Monoclinic Cs4Bi3SbN4 from first principles

Cs4Bi3SbN4 was derived from CsBiN (C2/m) by replacing 25% of the Bi by Sb in an ordered pattern.

How was it computed?
Structure relaxed by r2SCAN in our DFT code. Relaxed separately: the hybrid HSE06 (our DFT code) and the machine-learned potential PET-OMAD-S.

Computing times, on virtual CPUs of a shared AMD EPYC server
Method | k-points | One run
r2SCAN (our DFT code) | 6×6×4 | 2 min on 2 CPUs
TM (VASP) | 6×6×4 | not given
HSE06 (our DFT code) | 6×6×4 | 1.7 min on 12 CPUs
PET-OMAD-S | n/a | under 1 s on 1 CPU
One run is the wall time to compute the 12-atom cell from scratch, at fixed geometry with those k-points, plus any analysis of its bands, orbitals and charges, which differs between methods.

HSE06 tends to make a metal's bands too wide and its moments too large, so a GGA is often nearer to measurement. The density of states is a broadened average over interpolated bands, and can be 20% or more from the value at the Fermi level itself.

Where are the atoms?
The crystal is monoclinic (Cm). Its primitive cell in extended XYZ format, in Å:
12
Lattice="0 0 -5.3896 -7.9802 -4.6127 2.6948 -2.756 8.9341 0" pbc="T T T"
N -5.985 4.945 0
N -4.597 0.494 -2.695
N -6.144 3.83 0
N -4.755 -0.622 -2.695
Cs -2.476 -0.762 0
Cs -3.846 3.687 -2.695
Cs -6.876 0.594 0
Cs -8.288 5.115 -2.695
Sb -8.301 -3.07 0
Bi -9.657 1.37 -2.695
Bi -1.044 2.892 0
Bi -2.447 7.456 -2.695

What is known of its stability?
At 0 K, r2SCAN finds no imaginary vibration at the zone centre.

What does the calculation predict?
Property | Method and value
Formation energy (eV/atom) | r2SCAN gives −0.320, HSE06 gives −0.219, PET-OMAD-S gives −0.288
Volume per atom (Å³) | r2SCAN gives 37.73, HSE06 gives 42.35, PET-OMAD-S gives 37.35
Bulk modulus (GPa) | PET-OMAD-S gives 9
Density of states within 0.4 eV of E_F (states/eV per atom) | r2SCAN gives 0.62, HSE06 gives 0.57

It has no band gap in r2SCAN, and the states at the Fermi level are mainly N p. It has none in HSE06 either.